Relaxed structures: HgZnSSe

In HgZnSSe, every Hg atom was replaced by Mg, Cd or Pb. Each began in the structure of HgZnSSe, and the atoms and the lattice relaxed within its symmetry.

PbZnSSe (R3m), unstable to distortion according to a learned potential, relaxed in PBE (VASP):
{"group": "R3m", "cell": {"a": 4.135, "c": 23.717}, "sites": [["Pb", "3a", 0, 0, 0.0008], ["S", "3a", 0, 0, 0.3929], ["Se", "3a", 0, 0, 0.8602], ["Zn", "3a", 0, 0, 0.4961]]}
